Crystal record: Mo2Ti2CN3 (R3m)

This crystal was derived from Zr2Ti2CN3 (R3m; itself made from Zr4CN3 by substitution) by replacing Zr by Mo.

Method
We optimised the atoms and lattice with plane-wave r2SCAN in VASP, keeping the symmetry. For comparison we relaxed it with PBEsol (VASP) and the machine-learned potential PET-OMAD-S.

Computing times, on virtual CPUs of a shared AMD EPYC server
Method | k-points | One run
r2SCAN (VASP) | 14×14×14 | 3.9 min on 8 CPUs
PBEsol (VASP) | 14×14×14 | 3.2 min on 4 CPUs
TPSS (VASP) | 14×14×14 | 8.1 min on 4 CPUs
PET-OMAD-S | n/a | under 1 s on 1 CPU
One run is the wall time to compute the 8-atom cell from scratch, at fixed geometry with those k-points, plus any analysis of its bands, orbitals and charges, which differs between methods.

A machine-learned potential finds that this structure, once disturbed, distorts and gains at least 29 meV per atom. The formation energy's elemental references include diamond-cubic C. The density of states is a broadened average over interpolated bands, and can be 20% or more from the value at the Fermi level itself.

Structure
Trigonal, R3m (No. 160, hexagonal axes), with a = 3.019 Å, c = 30.184 Å
C 3a (0, 0, 0.0010)
N 3a (0, 0, 0.7489), 3a (0, 0, 0.5032), 3a (0, 0, 0.2457)
Ti 3a (0, 0, 0.8738), 3a (0, 0, 0.3732)
Mo 3a (0, 0, 0.1266), 3a (0, 0, 0.6276)

Properties
Property | r2SCAN | PBEsol | PET-OMAD-S
Formation energy (eV/atom) | −0.997 | −1.010 | −1.005
Volume per atom (Å³) | 9.93 | 9.69 | 9.70
Bulk modulus (GPa) | n/a | n/a | 284
Density of states at E_F (states/eV per atom) | 0.47 | 0.51 | n/a

It has no band gap in r2SCAN, and the states at the Fermi level are mainly Mo d and Ti d.

Stability
At 0 K, PET-OMAD-S finds it unstable, with imaginary vibration in a supercell of 32 atoms (down to 274i cm⁻¹).